Fe5NiAl6 (Cmmm)

The starting structure is a calculated one from the Alexandria database (agm006099970).

How was it computed?
PBEsol: plane-wave DFT (our DFT code), gave the structure
PET-OMat-S: machine-learned potential, relaxed for itself
MS-PBEl: meta-GGA DFT (VASP), at the PBEsol geometry

Computing times, on virtual CPUs of a shared AMD EPYC server
Method | k-points | One run
PBEsol (our DFT code) | 8×8×5 | 79 s on 1 CPU
MS-PBEl (VASP) | 8×8×5 | not given
PET-OMat-S | n/a | under 1 s on 1 CPU
PBEsol+DMFT (w2dynamics) | 10×6×10 | not given
One run is the wall time to compute the 12-atom cell from scratch, at fixed geometry with those k-points, plus any analysis of its bands, orbitals and charges, which differs between methods. DMFT's k-points and times are for primitive cells, which can have fewer atoms, and one run covers its bands and all the iterations of its loop.

MS-PBEl is a meta-GGA “made simple”, meant for molecules on metals. Bulk Fe5NiAl6 was computed with parallel spins. At its relaxed geometry under PBEsol, one antiparallel start ends about 15 meV per magnetic atom higher, and no other order was tried.

What does the calculation predict?
Property | PBEsol | PET-OMat-S | MS-PBEl
Formation energy (eV/atom) | −0.417 | −0.394 | n/a
Spin moment per atom (μB) | 0.20 | n/a | 0.18
Volume per atom (Å³) | 11.49 | 11.85 | n/a
Bulk modulus (GPa) | 188 | 166 | n/a

It has no band gap in PBEsol, and the states at the Fermi level are mainly Fe d. The force field EAM disagrees on the bulk modulus, giving 77 GPa. The hybrid HSE06 in our DFT code has no result, as its electronic state failed the program's own checks. The hybrid HISS in our DFT code has no result, as its electronic state failed the program's own checks. Dynamical mean-field theory (PBEsol+DMFT in w2dynamics; U = 6.6 eV and J = 0.82 eV on Fe d; U = 8.5 eV and J = 0.93 eV on Ni d) describes the paramagnet at 600 K. Such results depend on U and J. The paramagnet is a Fermi liquid. It has a mass enhancement of 1.7 and no large unscreened d moment.

What is known of its stability?
At 0 K, PBEsol finds no imaginary vibration at the zone centre.

Where are the atoms?
The crystal is orthorhombic, Cmmm (No. 65), with a = 4.025 Å, b = 12.068 Å, c = 5.679 Å. Its sites are Al 4l (0, 1/2, 0.248), 8n (0, 0.1682, 0.250); Fe 2a (0, 0, 0), 4i (0, 0.3345, 0), 4j (0, 0.3344, 1/2); Ni 2d (0, 0, 1/2).